Relaxed structures: Ti3NbC4

A uniaxial stress strained Ti3NbC4 along [110]. Positive strain is tensile. The atoms and the rest of the lattice relaxed, so that the only stress is the imposed one.

Ti3NbC4 (P-43m), -2% uniaxial strain along [110], relaxed in LDA:
{"group": "Cmm2", "cell": {"a": 6.482, "b": 6.635, "c": 4.729}, "sites": [["C", "4d", 0.2484, 0, 0.5037], ["C", "4e", 0, 0.2482, 0.0005], ["Nb", "2b", 0, 0.5, 0.2479], ["Ti", "2a", 0, 0, 0.2478], ["Ti", "4c", 0.25, 0.25, 0.7479]]}

Ti3NbC4 (P-43m), -1% uniaxial strain along [110], relaxed in LDA:
{"group": "Cmm2", "cell": {"a": 6.548, "b": 6.624, "c": 4.705}, "sites": [["C", "4d", 0.2484, 0, 0.5026], ["C", "4e", 0, 0.2483, 0.9995], ["Nb", "2b", 0, 0.5, 0.2489], ["Ti", "2a", 0, 0, 0.2489], ["Ti", "4c", 0.25, 0.25, 0.749]]}

Ti3NbC4 (P-43m), +1% uniaxial strain along [110], relaxed in LDA:
{"group": "Cmm2", "cell": {"a": 6.608, "b": 6.681, "c": 4.646}, "sites": [["C", "4d", 0.2485, 0.5, 0.0026], ["C", "4e", 0, 0.2516, 0.4995], ["Nb", "2a", 0, 0, 0.7489], ["Ti", "2b", 0, 0.5, 0.7489], ["Ti", "4c", 0.25, 0.25, 0.249]]}

Ti3NbC4 (P-43m), +2% uniaxial strain along [110], relaxed in LDA:
{"group": "Cmm2", "cell": {"a": 6.603, "b": 6.747, "c": 4.611}, "sites": [["C", "4d", 0.2486, 0.5, 0.0036], ["C", "4e", 0, 0.2515, 0.5006], ["Nb", "2a", 0, 0, 0.7479], ["Ti", "2b", 0, 0.5, 0.7479], ["Ti", "4c", 0.25, 0.25, 0.2479]]}

Ti3NbC4 (P-43m), +2% uniaxial strain along [110], other dimensions held, relaxed in LDA:
{"group": "Cmm2", "cell": {"a": 6.614, "b": 6.747, "c": 4.677}, "sites": [["C", "4d", 0.2489, 0.5, 0.003], ["C", "4e", 0, 0.2513, 0.5006], ["Nb", "2a", 0, 0, 0.7481], ["Ti", "2b", 0, 0.5, 0.7482], ["Ti", "4c", 0.25, 0.25, 0.2483]]}
